Relaxed structures: Co3Ni2Si10

In Co3Ni2Si10, every Ni atom was replaced by Ru or Pt. Each began in the structure of Co3Ni2Si10, and the atoms and the lattice relaxed within its symmetry.

Co3Ni2Si10 (I4/mmm), relaxed in WC (SIESTA):
{"group": "I4/mmm", "cell": {"a": 3.783, "c": 26.787}, "sites": [["Co", "2a", 0, 0, 0], ["Co", "4e", 0, 0, 0.1995], ["Ni", "4e", 0, 0, 0.4001], ["Si", "4d", 0, 0.5, 0.25], ["Si", "8g", 0, 0.5, 0.0492], ["Si", "8g", 0, 0.5, 0.1512]]}

Co3Ru2Si10 (I4/mmm), unstable to distortion according to a learned potential, relaxed in r2SCAN (VASP):
{"group": "I4/mmm", "cell": {"a": 3.748, "c": 28.6}, "sites": [["Co", "2a", 0, 0, 0], ["Co", "4e", 0, 0, 0.203], ["Ru", "4e", 0, 0, 0.3983], ["Si", "4d", 0, 0.5, 0.25], ["Si", "8g", 0, 0.5, 0.0461], ["Si", "8g", 0, 0.5, 0.1573]]}

Co3Ru2Si10 (I4/mmm), unstable to distortion according to a learned potential, relaxed in PBEsol (VASP):
{"group": "I4/mmm", "cell": {"a": 3.754, "c": 28.457}, "sites": [["Co", "2a", 0, 0, 0], ["Co", "4e", 0, 0, 0.2029], ["Ru", "4e", 0, 0, 0.3982], ["Si", "4d", 0, 0.5, 0.25], ["Si", "8g", 0, 0.5, 0.0463], ["Si", "8g", 0, 0.5, 0.1568]]}

Co3Ru2Si10 (I4/mmm), unstable to distortion according to a learned potential, relaxed in WC (SIESTA):
{"group": "I4/mmm", "cell": {"a": 3.769, "c": 28.647}, "sites": [["Co", "2a", 0, 0, 0], ["Co", "4e", 0, 0, 0.203], ["Ru", "4e", 0, 0, 0.3982], ["Si", "4d", 0, 0.5, 0.25], ["Si", "8g", 0, 0.5, 0.0463], ["Si", "8g", 0, 0.5, 0.157]]}

Co3Pt2Si10 (I4/mmm), relaxed in PBEsol (VASP):
{"group": "I4/mmm", "cell": {"a": 3.795, "c": 28.627}, "sites": [["Co", "2a", 0, 0, 0], ["Co", "4e", 0, 0, 0.2031], ["Pt", "4e", 0, 0, 0.3983], ["Si", "4d", 0, 0.5, 0.25], ["Si", "8g", 0, 0.5, 0.0459], ["Si", "8g", 0, 0.5, 0.1583]]}

Co3Pt2Si10 (I4/mmm), relaxed in WC (SIESTA):
{"group": "I4/mmm", "cell": {"a": 3.815, "c": 28.777}, "sites": [["Co", "2a", 0, 0, 0], ["Co", "4e", 0, 0, 0.2031], ["Pt", "4e", 0, 0, 0.3983], ["Si", "4d", 0, 0.5, 0.25], ["Si", "8g", 0, 0.5, 0.0459], ["Si", "8g", 0, 0.5, 0.1584]]}

Co3Pt2Si10 (I4/mmm), held on the lattice of Co3Ni2Si10, relaxed in r2SCAN (VASP):
{"group": "I4/mmm", "cell": {"a": 3.766, "c": 26.662}, "sites": [["Co", "2a", 0, 0, 0], ["Co", "4e", 0, 0, 0.2027], ["Pt", "4e", 0, 0, 0.3984], ["Si", "4d", 0, 0.5, 0.25], ["Si", "8g", 0, 0.5, 0.0462], ["Si", "8g", 0, 0.5, 0.1576]]}

Co3Pt2Si10 (I4/mmm), held on the lattice of Co3Ni2Si10, relaxed in PBEsol (VASP):
{"group": "I4/mmm", "cell": {"a": 3.766, "c": 26.678}, "sites": [["Co", "2a", 0, 0, 0], ["Co", "4e", 0, 0, 0.2028], ["Pt", "4e", 0, 0, 0.3983], ["Si", "4d", 0, 0.5, 0.25], ["Si", "8g", 0, 0.5, 0.0463], ["Si", "8g", 0, 0.5, 0.1576]]}

Co3Pt2Si10 (I4/mmm), held on the lattice of Co3Ni2Si10, relaxed in WC (SIESTA):
{"group": "I4/mmm", "cell": {"a": 3.783, "c": 26.787}, "sites": [["Co", "2a", 0, 0, 0], ["Co", "4e", 0, 0, 0.2028], ["Pt", "4e", 0, 0, 0.3983], ["Si", "4d", 0, 0.5, 0.25], ["Si", "8g", 0, 0.5, 0.0463], ["Si", "8g", 0, 0.5, 0.1576]]}
